Relaxed structures: Ti2O

Films of Ti2O with (11-20) faces were cut to different thicknesses. Each has the bulk's composition, and bare surfaces. The in-plane lattice was held at the bulk's, and all atoms relaxed.

The (11-20) surface of Ti2O (P-3m1), 8.9 Å film, relaxed in PBE (Quantum ESPRESSO):
18
Lattice="4.808 0 0 0 5.1611 0 0 0 20.4487" pbc="T T F"
Ti 1.152 0.987 6.587
O 0 2.581 6.618
Ti 3.656 4.174 6.587
Ti 3.483 1.658 7.931
Ti 1.325 3.503 7.931
O 0 0 7.98
Ti 1.258 0.89 9.496
O 0 2.581 9.48
Ti 3.55 4.271 9.496
O 0 0 10.969
Ti 3.55 1.69 10.953
Ti 1.258 3.471 10.953
Ti 1.325 0.922 12.517
O 0 2.581 12.469
Ti 3.483 4.239 12.517
O 0 0 13.83
Ti 3.656 1.593 13.862
Ti 1.152 3.568 13.862
